Relaxed structures: Cd5HgSe6

In Cd5HgSe6, one Se atom in 18 (site 4 of 6) was replaced by As or I. All runs used one cell of 36 atoms, in which the atoms and the lattice relaxed.

Cd5HgSe6 (Cm), relaxed in HISS:
{"group": "Cm", "cell": {"a": 15.976, "b": 4.325, "c": 10.288, "beta": 105.36}, "sites": [["Cd", "2a", 0.1111, 0, 0.2217], ["Cd", "2a", 0.2224, 0.5, 0.9446], ["Cd", "2a", 0.2778, 0.5, 0.5562], ["Cd", "2a", 0.3891, 0, 0.2778], ["Cd", "2a", 0.444, 0, 0.8891], ["Hg", "2a", 0.0558, 0, 0.6106], ["Se", "2a", 0.0142, 0.5, 0.1526], ["Se", "2a", 0.0696, 0.5, 0.7645], ["Se", "2a", 0.1814, 0, 0.4852], ["Se", "2a", 0.2365, 0, 0.0969], ["Se", "2a", 0.3474, 0.5, 0.8194], ["Se", "2a", 0.4025, 0.5, 0.4297]]}

Cd5HgSe6 (Cm), relaxed in HSE06:
{"group": "Cm", "cell": {"a": 16.071, "b": 4.352, "c": 10.351, "beta": 105.34}, "sites": [["Cd", "2a", 0.1111, 0, 0.2217], ["Cd", "2a", 0.2224, 0.5, 0.9447], ["Cd", "2a", 0.2779, 0.5, 0.5561], ["Cd", "2a", 0.3891, 0, 0.2777], ["Cd", "2a", 0.4439, 0, 0.8892], ["Hg", "2a", 0.0557, 0, 0.6107], ["Se", "2a", 0.0143, 0.5, 0.1526], ["Se", "2a", 0.0696, 0.5, 0.7649], ["Se", "2a", 0.1815, 0, 0.485], ["Se", "2a", 0.2365, 0, 0.0969], ["Se", "2a", 0.3474, 0.5, 0.8194], ["Se", "2a", 0.4025, 0.5, 0.4295]]}

As substituting for Se (site 4 of 6) in Cd5HgSe6 (Cm), 1 in 18, spin-polarized, relaxed in r2SCAN:
36
Lattice="-2.7872 0 9.9311 8.046 -6.5247 -0.0388 8.046 6.5247 -0.0388" pbc="T T T"
As 11.541 -2.175 0.903
Se 3.519 -0.014 0.925
Se 11.565 2.189 0.886
Se 7.81 -4.345 1.509
Se 7.81 -0.005 1.509
Se 7.88 4.35 1.477
Cd 9.264 -2.175 2.114
Cd 9.214 2.15 2.134
Cd 1.168 0.025 2.173
Cd 5.49 4.35 2.634
Cd 5.456 -4.351 2.735
Cd 5.456 0.001 2.735
Se 5.257 -2.175 4.247
Se 13.306 -0.023 4.176
Se 5.26 2.198 4.215
Se 9.571 -2.175 4.777
Se 1.572 0.007 4.803
Se 9.618 2.168 4.764
Cd 2.911 -2.175 5.506
Cd 10.961 -0.025 5.451
Cd 2.915 2.2 5.49
Hg -0.801 0.017 6.041
Hg 7.245 2.158 6.002
Hg 7.221 -2.175 6.062
Se 7.03 4.35 7.53
Se 7.053 -4.361 7.584
Se 7.053 0.012 7.584
Se 3.322 -2.175 8.122
Se 11.372 0.011 8.065
Se 3.326 2.164 8.103
Cd 4.686 -4.353 8.814
Cd 4.686 0.003 8.814
Cd 4.672 4.35 8.784
Cd 0.961 -2.175 9.341
Cd 9.05 -0.044 9.387
Cd 1.004 2.219 9.425

As substituting for Se (site 4 of 6) in Cd5HgSe6 (Cm), 1 in 18, spin-polarized, relaxed in PBEsol:
36
Lattice="-2.7532 0 9.8549 7.9702 -6.4672 -0.0323 7.9702 6.4672 -0.0323" pbc="T T T"
As 11.438 -2.156 0.906
Se 3.488 -0.009 0.917
Se 11.458 2.164 0.885
Se 7.741 -4.304 1.503
Se 7.741 -0.007 1.503
Se 7.801 4.311 1.475
Cd 9.179 -2.156 2.114
Cd 9.13 2.134 2.125
Cd 1.159 0.022 2.157
Cd 5.425 4.311 2.624
Cd 5.404 -4.317 2.717
Cd 5.404 0.006 2.717
Se 5.217 -2.156 4.214
Se 13.192 -0.022 4.16
Se 5.222 2.178 4.192
Se 9.533 2.149 4.734
Se 9.484 -2.156 4.75
Se 1.563 0.007 4.766
Cd 10.868 -0.025 5.417
Cd 2.898 2.181 5.449
Cd 2.893 -2.156 5.464
Hg 7.153 -2.156 6.027
Hg -0.786 0.013 6
Hg 7.184 2.142 5.968
Se 6.99 -4.325 7.528
Se 6.99 0.013 7.528
Se 6.971 4.311 7.484
Se 11.268 0.01 8.012
Se 3.298 2.146 8.044
Se 3.299 -2.156 8.06
Cd 4.632 4.311 8.728
Cd 4.648 -4.316 8.753
Cd 4.648 0.004 8.753
Cd 0.96 -2.156 9.275
Cd 8.962 -0.051 9.317
Cd 0.992 2.207 9.349

As substituting for Se (site 4 of 6) in Cd5HgSe6 (Cm), 1 in 18, spin-polarized, relaxed in HISS:
36
Lattice="-2.7858 0 9.9266 7.9794 -6.5174 -0.0564 7.9794 6.5174 -0.0564" pbc="T T T"
As 11.4 -2.172 0.809
Se 3.48 -0.039 0.916
Se 11.459 2.211 0.86
Se 7.775 4.345 1.423
Se 7.765 -4.328 1.481
Se 7.764 -0.017 1.481
Cd 9.123 2.155 2.107
Cd 9.185 -2.172 2.175
Cd 1.143 0.017 2.164
Cd 5.423 -4.318 2.7
Cd 5.423 -0.027 2.7
Cd 5.547 4.345 2.794
Se 13.162 0.012 4.133
Se 5.207 -2.172 4.234
Se 5.183 2.161 4.189
Se 9.497 2.179 4.729
Se 9.489 -2.172 4.793
Se 1.517 -0.007 4.785
Cd 10.831 0.006 5.428
Cd 2.868 -2.172 5.486
Cd 2.852 2.167 5.485
Hg 7.141 -2.172 6.045
Hg 7.157 2.148 5.999
Hg -0.822 0.025 6.056
Se 6.942 4.345 7.48
Se 6.995 -4.351 7.551
Se 6.995 0.006 7.551
Se 11.276 0.033 8.023
Se 3.277 -2.172 8.092
Se 3.297 2.14 8.08
Cd 4.593 4.345 8.722
Cd 4.647 -4.33 8.787
Cd 4.647 -0.015 8.787
Cd 0.926 -2.172 9.311
Cd 8.983 0.008 9.358
Cd 1.003 2.165 9.414

As substituting for Se (site 4 of 6) in Cd5HgSe6 (Cm), 1 in 18, spin-polarized, relaxed in HSE06:
36
Lattice="-2.7998 0 9.9853 8.0228 -6.5593 -0.0558 8.0228 6.5593 -0.0558" pbc="T T T"
As 11.478 -2.186 0.827
Se 3.498 -0.038 0.92
Se 11.521 2.225 0.864
Se 7.818 4.373 1.434
Se 7.81 -4.353 1.49
Se 7.81 -0.02 1.49
Cd 9.17 2.168 2.121
Cd 9.247 -2.186 2.187
Cd 1.148 0.019 2.176
Cd 5.452 -4.348 2.714
Cd 5.452 -0.025 2.714
Cd 5.563 4.373 2.794
Se 13.235 0.011 4.156
Se 5.212 2.176 4.212
Se 5.235 -2.186 4.254
Se 9.543 -2.186 4.822
Se 1.53 -0.006 4.812
Se 9.553 2.192 4.757
Cd 2.885 -2.186 5.518
Cd 10.893 0.004 5.462
Cd 2.87 2.182 5.517
Hg 7.198 2.165 6.038
Hg 7.176 -2.186 6.081
Hg -0.825 0.022 6.094
Se 6.98 4.373 7.531
Se 7.033 -4.378 7.599
Se 7.033 0.005 7.599
Se 3.296 -2.186 8.141
Se 11.337 0.033 8.073
Se 3.314 2.153 8.129
Cd 4.671 -4.359 8.841
Cd 4.671 -0.014 8.841
Cd 4.614 4.373 8.777
Cd 0.933 -2.186 9.37
Cd 9.03 0 9.419
Cd 1.007 2.186 9.475

I substituting for Se (site 4 of 6) in Cd5HgSe6 (Cm), 1 in 18, relaxed in r2SCAN:
36
Lattice="-2.7761 0 10.0566 8.0847 -6.5894 -0.0193 8.0847 6.5894 -0.0193" pbc="T T T"
I 11.622 -2.196 0.939
Se 3.552 -0.03 0.972
Se 11.637 2.226 0.953
Se 7.872 -4.429 1.512
Se 7.872 0.036 1.512
Se 7.927 4.393 1.52
Cd 1.201 0.001 2.246
Cd 9.286 2.196 2.226
Cd 8.934 -2.196 2.395
Cd 5.515 -4.398 2.779
Cd 5.515 0.005 2.779
Cd 5.764 4.393 3.017
Se 5.345 -2.196 4.265
Se 13.41 0.031 4.291
Se 5.325 2.166 4.31
Se 9.703 2.211 4.847
Se 9.715 -2.196 4.891
Se 1.619 -0.015 4.867
Cd 2.998 -2.196 5.547
Cd 11.049 0.026 5.529
Cd 2.965 2.171 5.549
Hg 7.304 -2.196 6.145
Hg -0.755 -0.023 6.178
Hg 7.33 2.219 6.159
Se 7.028 -4.393 7.656
Se 7.028 0 7.656
Se 7.047 4.393 7.701
Se 3.309 -2.196 8.21
Se 11.444 0.013 8.181
Se 3.359 2.184 8.201
Cd 4.686 -4.362 8.925
Cd 4.686 -0.031 8.925
Cd 4.687 4.393 8.939
Cd 9.063 0.282 9.261
Cd 0.979 1.915 9.28
Cd 0.949 -2.196 9.478

I substituting for Se (site 4 of 6) in Cd5HgSe6 (Cm), 1 in 18, relaxed in PBEsol:
36
Lattice="-2.7437 0 9.9697 8.016 -6.5251 -0.0121 8.016 6.5251 -0.0121" pbc="T T T"
I 11.526 -2.175 0.943
Se 3.523 -0.031 0.974
Se 11.539 2.206 0.962
Se 7.809 -4.388 1.502
Se 7.809 0.038 1.502
Se 7.86 4.35 1.511
Cd 1.19 -0.001 2.232
Cd 9.206 2.176 2.22
Cd 8.877 -2.175 2.371
Cd 5.474 -4.352 2.758
Cd 5.474 0.002 2.758
Cd 5.704 4.35 2.984
Se 5.302 -2.175 4.244
Se 13.298 0.033 4.273
Se 5.282 2.142 4.285
Se 1.598 -0.017 4.833
Se 9.614 2.192 4.821
Se 9.633 -2.175 4.859
Cd 2.972 -2.175 5.508
Cd 10.953 0.028 5.496
Cd 2.937 2.147 5.509
Hg 7.247 -2.175 6.087
Hg -0.754 -0.022 6.117
Hg 7.262 2.197 6.104
Se 6.983 -4.35 7.593
Se 6.983 0 7.593
Se 7.001 4.35 7.639
Se 3.292 -2.175 8.142
Se 11.359 0.013 8.121
Se 3.343 2.162 8.133
Cd 4.658 -4.319 8.853
Cd 4.658 -0.031 8.853
Cd 4.657 4.35 8.868
Cd 8.998 0.269 9.203
Cd 0.982 1.906 9.215
Cd 0.954 -2.175 9.4

I substituting for Se (site 4 of 6) in Cd5HgSe6 (Cm), 1 in 18, relaxed in HSE06:
36
Lattice="-2.7849 0 10.0698 8.1209 -6.5822 -0.0165 8.1209 6.5822 -0.0165" pbc="T T T"
I 11.675 -2.194 0.954
Se 3.566 -0.026 0.981
Se 11.687 2.22 0.964
Se 7.9 -4.424 1.514
Se 7.9 0.036 1.514
Se 7.962 4.388 1.52
Cd 1.205 0.002 2.25
Cd 9.326 2.192 2.233
Cd 8.979 -2.194 2.391
Cd 5.54 -4.392 2.786
Cd 5.54 0.004 2.786
Cd 5.799 4.388 3.02
Se 5.361 -2.194 4.297
Se 13.466 0.027 4.316
Se 5.345 2.167 4.333
Se 9.737 -2.194 4.903
Se 1.609 -0.011 4.881
Se 9.73 2.205 4.865
Cd 11.093 0.023 5.548
Cd 2.997 -2.194 5.568
Cd 2.972 2.171 5.564
Hg 7.337 -2.194 6.133
Hg 7.356 2.212 6.147
Hg -0.765 -0.018 6.164
Se 7.079 -4.386 7.665
Se 7.079 -0.002 7.665
Se 7.095 4.388 7.703
Se 3.335 -2.194 8.23
Se 11.503 0.013 8.199
Se 3.382 2.181 8.216
Cd 4.724 -4.359 8.932
Cd 4.724 -0.029 8.932
Cd 4.725 4.388 8.944
Cd 9.12 0.278 9.279
Cd 1 1.916 9.296
Cd 0.965 -2.194 9.493
